Relaxed structures: Rh2PtNiAl4

One point defect at a time was put into Rh2PtNiAl4: Pt-on-Al antisite (next to 6 Al, 1 Ni, 3 Pt and 4 Rh); Rh vacancy; Ni-on-Pt antisite. The perfect cell has 32 atoms. Its lattice was held, and the atoms relaxed.

Rh2PtNiAl4 (R-3m), relaxed in PBEsol (VASP):
{"group": "R-3m", "cell": {"a": 4.202, "c": 20.617}, "sites": [["Al", "6c", 0, 0, 0.1208], ["Al", "6c", 0, 0, 0.3715], ["Ni", "3a", 0, 0, 0], ["Pt", "3b", 0, 0, 0.5], ["Rh", "6c", 0, 0, 0.2487]]}

A neutral Pt-on-Al antisite (next to 6 Al, 1 Ni, 3 Pt and 4 Rh) in Rh2PtNiAl4 (R-3m), 32-atom cell, relaxed in r2SCAN (VASP):
{"group": "R3m", "cell": {"a": 8.415, "c": 20.649}, "sites": [["Al", "3a", 0, 0, 0.3692], ["Al", "3a", 0, 0, 0.6285], ["Al", "3a", 0, 0, 0.8741], ["Al", "9b", 0.0011, 0.5005, 0.879], ["Al", "9b", 0.1673, 0.3346, 0.9626], ["Al", "9b", 0.168, 0.336, 0.4561], ["Al", "9b", 0.1744, 0.3488, 0.7073], ["Ni", "3a", 0, 0, 0.986], ["Ni", "9b", 0.1686, 0.3371, 0.3339], ["Pt", "3a", 0, 0, 0.1084], ["Pt", "3a", 0, 0, 0.5042], ["Pt", "9b", 0.004, 0.502, 0.5016], ["Rh", "3a", 0, 0, 0.2481], ["Rh", "3a", 0, 0, 0.748], ["Rh", "9b", 0.0017, 0.5008, 0.2517], ["Rh", "9b", 0.1782, 0.3563, 0.0856]]}

A neutral Pt-on-Al antisite (next to 6 Al, 1 Ni, 3 Pt and 4 Rh) in Rh2PtNiAl4 (R-3m), 32-atom cell, relaxed in PBEsol (VASP):
{"group": "R3m", "cell": {"a": 8.404, "c": 20.617}, "sites": [["Al", "3a", 0, 0, 0.126], ["Al", "3a", 0, 0, 0.3715], ["Al", "3a", 0, 0, 0.6309], ["Al", "9b", 0.0017, 0.5009, 0.3707], ["Al", "9b", 0.0029, 0.5015, 0.8772], ["Al", "9b", 0.0161, 0.508, 0.6261], ["Al", "9b", 0.1672, 0.3344, 0.4543], ["Ni", "3a", 0, 0, 0.0139], ["Ni", "9b", 0.0041, 0.502, 0.9993], ["Pt", "3a", 0, 0, 0.496], ["Pt", "3a", 0, 0, 0.8914], ["Pt", "9b", 0.1682, 0.3364, 0.8319], ["Rh", "3a", 0, 0, 0.2518], ["Rh", "3a", 0, 0, 0.7526], ["Rh", "9b", 0.0225, 0.5112, 0.2473], ["Rh", "9b", 0.1672, 0.3345, 0.0819]]}

A neutral Rh vacancy in Rh2PtNiAl4 (R-3m), 32-atom cell, relaxed in r2SCAN (VASP):
{"group": "R3m", "cell": {"a": 8.415, "c": 20.649}, "sites": [["Al", "3a", 0, 0, 0.1231], ["Al", "3a", 0, 0, 0.3672], ["Al", "3a", 0, 0, 0.627], ["Al", "3a", 0, 0, 0.8792], ["Al", "9b", 0.0014, 0.5007, 0.1215], ["Al", "9b", 0.0121, 0.506, 0.8803], ["Al", "9b", 0.1678, 0.3355, 0.7052], ["Al", "9b", 0.1691, 0.3382, 0.9608], ["Ni", "3a", 0, 0, 0.9998], ["Ni", "9b", 0.1684, 0.3367, 0.3339], ["Pt", "3a", 0, 0, 0.5001], ["Pt", "9b", 0.0006, 0.5003, 0.4999], ["Rh", "3a", 0, 0, 0.7492], ["Rh", "9b", 0.0012, 0.5006, 0.2497], ["Rh", "9b", 0.1673, 0.3346, 0.084]]}

A neutral Rh vacancy in Rh2PtNiAl4 (R-3m), 32-atom cell, relaxed in PBEsol (VASP):
{"group": "R3m", "cell": {"a": 8.404, "c": 20.617}, "sites": [["Al", "3a", 0, 0, 0.1207], ["Al", "3a", 0, 0, 0.373], ["Al", "3a", 0, 0, 0.633], ["Al", "3a", 0, 0, 0.8765], ["Al", "9b", 0.0021, 0.5011, 0.6283], ["Al", "9b", 0.0051, 0.5026, 0.3725], ["Al", "9b", 0.1675, 0.335, 0.2119], ["Al", "9b", 0.1732, 0.3464, 0.4529], ["Ni", "3a", 0, 0, 0], ["Ni", "9b", 0.0037, 0.5018, 0.9993], ["Pt", "3a", 0, 0, 0.4999], ["Pt", "9b", 0.1673, 0.3347, 0.8336], ["Rh", "3a", 0, 0, 0.2507], ["Rh", "9b", 0.001, 0.5005, 0.2491], ["Rh", "9b", 0.1673, 0.3345, 0.084]]}

A neutral Ni-on-Pt antisite in Rh2PtNiAl4 (R-3m), 32-atom cell, relaxed in r2SCAN (VASP):
{"group": "R-3m", "cell": {"a": 8.415, "c": 20.649}, "sites": [["Al", "6c", 0, 0, 0.1257], ["Al", "6c", 0, 0, 0.3784], ["Al", "18h", 0.0019, 0.5009, 0.8718], ["Al", "18h", 0.008, 0.504, 0.6223], ["Ni", "3a", 0, 0, 0], ["Ni", "3b", 0, 0, 0.5], ["Ni", "9d", 0, 0.5, 0.5], ["Pt", "9e", 0, 0.5, 0], ["Rh", "6c", 0, 0, 0.2505], ["Rh", "18h", 0.0012, 0.5006, 0.2506]]}

A neutral Ni-on-Pt antisite in Rh2PtNiAl4 (R-3m), 32-atom cell, relaxed in PBEsol (VASP):
{"group": "R-3m", "cell": {"a": 8.404, "c": 20.617}, "sites": [["Al", "6c", 0, 0, 0.1257], ["Al", "6c", 0, 0, 0.3784], ["Al", "18h", 0.0019, 0.501, 0.8718], ["Al", "18h", 0.0079, 0.504, 0.6222], ["Ni", "3a", 0, 0, 0], ["Ni", "3b", 0, 0, 0.5], ["Ni", "9d", 0, 0.5, 0.5], ["Pt", "9e", 0, 0.5, 0], ["Rh", "6c", 0, 0, 0.2508], ["Rh", "18h", 0.0016, 0.5008, 0.2508]]}
